Relaxed structures: CdZnSn2O6

In CdZnSn2O6, one Zn atom in 4 was replaced by Al or In. All runs used one cell of 40 atoms, in which the atoms and the lattice relaxed.

Al substituting for Zn in CdZnSn2O6 (R3), 1 in 4, relaxed in PBE (VASP):
{"group": "R3", "cell": {"a": 10.969, "c": 14.529}, "sites": [["Al", "3a", 0, 0, 0.3566], ["Cd", "3a", 0, 0, 0.6275], ["Cd", "9b", 0.0037, 0.5019, 0.6292], ["O", "9b", 0.0032, 0.6551, 0.7572], ["O", "9b", 0.0116, 0.3131, 0.5779], ["O", "9b", 0.0132, 0.8124, 0.5829], ["O", "9b", 0.014, 0.1804, 0.09], ["O", "9b", 0.0186, 0.8716, 0.2551], ["O", "9b", 0.158, 0.0029, 0.7533], ["O", "9b", 0.161, 0.0096, 0.4201], ["O", "9b", 0.1798, 0.1461, 0.9134], ["Sn", "3a", 0, 0, 0.1482], ["Sn", "3a", 0, 0, 0.8452], ["Sn", "9b", 0.0013, 0.5028, 0.8493], ["Sn", "9b", 0.0029, 0.5018, 0.1484], ["Zn", "9b", 0.0013, 0.5007, 0.3638]]}

In substituting for Zn in CdZnSn2O6 (R3), 1 in 4, relaxed in PBE (VASP):
{"group": "R3", "cell": {"a": 11.029, "c": 14.821}, "sites": [["Cd", "3a", 0, 0, 0.6315], ["Cd", "9b", 0.0079, 0.5029, 0.63], ["In", "3a", 0, 0, 0.3576], ["O", "9b", 0.0099, 0.3128, 0.5795], ["O", "9b", 0.0123, 0.8145, 0.58], ["O", "9b", 0.0127, 0.6772, 0.0897], ["O", "9b", 0.0132, 0.1794, 0.0882], ["O", "9b", 0.0133, 0.8625, 0.2451], ["O", "9b", 0.1555, 0.001, 0.7563], ["O", "9b", 0.1623, 0.4851, 0.0887], ["O", "9b", 0.1782, 0.1442, 0.9145], ["Sn", "3a", 0, 0, 0.1443], ["Sn", "3a", 0, 0, 0.8458], ["Sn", "9b", 0.0007, 0.5017, 0.8472], ["Sn", "9b", 0.167, 0.3348, 0.4866], ["Zn", "9b", 0.0026, 0.5023, 0.3679]]}
